Relaxed structures: Sr2MoAlO6

In Sr2MoAlO6, one Mo atom in 4 was replaced by Nb or Ta. All runs used one cell of 40 atoms, in which the atoms and the lattice relaxed.

Nb substituting for Mo in Sr2MoAlO6 (Fm-3m), 1 in 4, spin-polarized, relaxed in r2SCAN:
{"group": "Pm-3m", "cell": {"a": 7.751}, "sites": [["Al", "1a", 0, 0, 0], ["Al", "3c", 0, 0.5, 0.5], ["Mo", "3d", 0, 0, 0.5], ["Nb", "1b", 0.5, 0.5, 0.5], ["O", "6e", 0, 0, 0.2448], ["O", "6f", 0.2443, 0.5, 0.5], ["O", "12h", 0, 0.2524, 0.5], ["Sr", "8g", 0.2473, 0.2473, 0.2473]]}

Nb substituting for Mo in Sr2MoAlO6 (Fm-3m), 1 in 4, spin-polarized, relaxed in PBEsol:
{"group": "Pm-3m", "cell": {"a": 7.724}, "sites": [["Al", "1a", 0, 0, 0], ["Al", "3c", 0, 0.5, 0.5], ["Mo", "3d", 0, 0, 0.5], ["Nb", "1b", 0.5, 0.5, 0.5], ["O", "6e", 0, 0, 0.2461], ["O", "6f", 0.2443, 0.5, 0.5], ["O", "12h", 0, 0.2528, 0.5], ["Sr", "8g", 0.2489, 0.2489, 0.2489]]}

Ta substituting for Mo in Sr2MoAlO6 (Fm-3m), 1 in 4, spin-polarized, relaxed in r2SCAN:
{"group": "Pm-3m", "cell": {"a": 7.752}, "sites": [["Al", "1b", 0.5, 0.5, 0.5], ["Al", "3d", 0, 0, 0.5], ["Mo", "3c", 0, 0.5, 0.5], ["O", "6e", 0, 0, 0.2555], ["O", "6f", 0.2552, 0.5, 0.5], ["O", "12h", 0, 0.2475, 0.5], ["Sr", "8g", 0.2528, 0.2528, 0.2528], ["Ta", "1a", 0, 0, 0]]}

Ta substituting for Mo in Sr2MoAlO6 (Fm-3m), 1 in 4, spin-polarized, relaxed in PBEsol:
{"group": "Pm-3m", "cell": {"a": 7.726}, "sites": [["Al", "1b", 0.5, 0.5, 0.5], ["Al", "3d", 0, 0, 0.5], ["Mo", "3c", 0, 0.5, 0.5], ["O", "6e", 0, 0, 0.2556], ["O", "6f", 0.2542, 0.5, 0.5], ["O", "12h", 0, 0.2473, 0.5], ["Sr", "8g", 0.2518, 0.2518, 0.2518], ["Ta", "1a", 0, 0, 0]]}
